Orthorhombic Ta2Co3Mo3 from first principles

This crystal was built from Ta2W3Mo3 (Pmm2; itself made from W by substitution) by replacing W by Co.

How was it computed?
We optimised the atoms and lattice with plane-wave PBE in VASP, keeping the symmetry.

Computing times, on virtual CPUs of a shared server
Method | k-points | One run
PBE (VASP) | 11×8×4 | 5 min on 8 CPUs
One run is the wall time to compute the 8-atom cell from scratch, at fixed geometry with those k-points, plus any analysis of its bands, orbitals and charges, which differs between methods.

The cell's proportions changed by 25% as it relaxed. A machine-learned potential finds that this structure, once disturbed, distorts and gains at least 10 meV per atom. The density of states is a broadened average over interpolated bands, and can be 20% or more from the value at the Fermi level itself. The spins were started parallel, and another order may lie lower.

Where are the atoms?
The crystal is orthorhombic (Pmm2). Its primitive cell in extended XYZ format, in Å:
8
Lattice="3.5423 0 0 0 4.0026 0 0 0 8.1479" pbc="T T T"
Mo 1.771 0 6.248
Mo 1.771 0 1.838
Mo 0 2.001 1.867
Ta 0 2.001 6.32
Ta 1.771 2.001 4.028
Co 0 0 0.023
Co 1.771 2.001 0.062
Co 0 0 4.058

What is known of its stability?
In PBE it is unstable against its elements.

What does the calculation predict?
Method | Formation energy (eV/atom) | Spin moment per atom (μB) | Volume per atom (Å³) | Density of states at E_F (states/eV per atom)
PBE | 0.050 | 0.19 | 14.44 | 1.03

It has no band gap in PBE, and the states at the Fermi level are mainly Co d and Mo d. Local-orbital PBE in the program CP2K has no result, as it didn't converge within the allowed steps. The machine-learned potential MACE-MPA-0 has no result, as it relaxes the crystal to another structure.